Tetragonal TiV3NiZn from first principles

This crystal was modelled from Ti4NiZn (P4/mmm) by replacing 75% of the Ti by V in an ordered pattern.

Method
We optimised the atoms and lattice with plane-wave r2SCAN, keeping the symmetry. For comparison we relaxed it with the hybrid HSE06 and PBEsol.

Computing times, on virtual CPUs of a shared AMD EPYC server
Method | k-points | One run
r2SCAN | 8×8×8 | 1.9 min on 1 CPU
PBEsol | 8×8×8 | 91 s on 1 CPU
r2SCAN+rVV10 | 8×8×8 | 68 s on 1 CPU
HSE06 | 8×8×8 | 72 s on 16 CPUs
HSEsol | 8×8×8 | 59 s on 16 CPUs
One run is the wall time to compute the 12-atom cell from scratch, at fixed geometry with those k-points, plus any analysis of its bands, orbitals and charges, which differs between methods.

The cell's proportions changed by 37% as it relaxed. A machine-learned potential finds that this structure, once disturbed, distorts and gains at least 10 meV per atom. The properties listed below are for a state with no moment on Ni. HSE06 tends to make a metal's bands too wide and its moments too large, so a GGA is often nearer to measurement. The density of states is a broadened average over interpolated bands, and can be 20% or more from the value at the Fermi level itself.

Structure
The crystal is tetragonal (I4/mmm). Its primitive cell in POSCAR format:
TiV3NiZn
1.0
-2.5675 2.5675 0
-2.5675 -2.5675 0
2.5675 0 12.1225
V Ti Ni Zn
6 2 2 2
Direct
0.1639 0.1639 0.3278
0.6639 0.6639 0.3278
0.3361 0.3361 0.6722
0.8361 0.8361 0.6722
0.5792 0.0792 0.1584
0.9208 0.4208 0.8416
0.0739 0.5739 0.1477
0.4261 0.9261 0.8523
0 0 0
0.5 0.5 0
0.25 0.75 0.5
0.75 0.25 0.5

Stability
At 0 K, r2SCAN finds no imaginary vibration at the zone centre, though PBEsol finds it unstable against strain.

Properties
Formation energy (eV/atom): r2SCAN gives −0.069, HSE06 gives −0.055, PBEsol gives −0.070
Volume per atom (Å³): r2SCAN gives 13.32, HSE06 gives 13.34, PBEsol gives 13.04
Density of states within 0.4 eV of E_F (states/eV per atom): r2SCAN gives 0.99, HSE06 gives 0.61, PBEsol gives 1.03

It has no band gap in r2SCAN, and the states at the Fermi level are mainly V d. It has none in HSE06 or HSEsol either.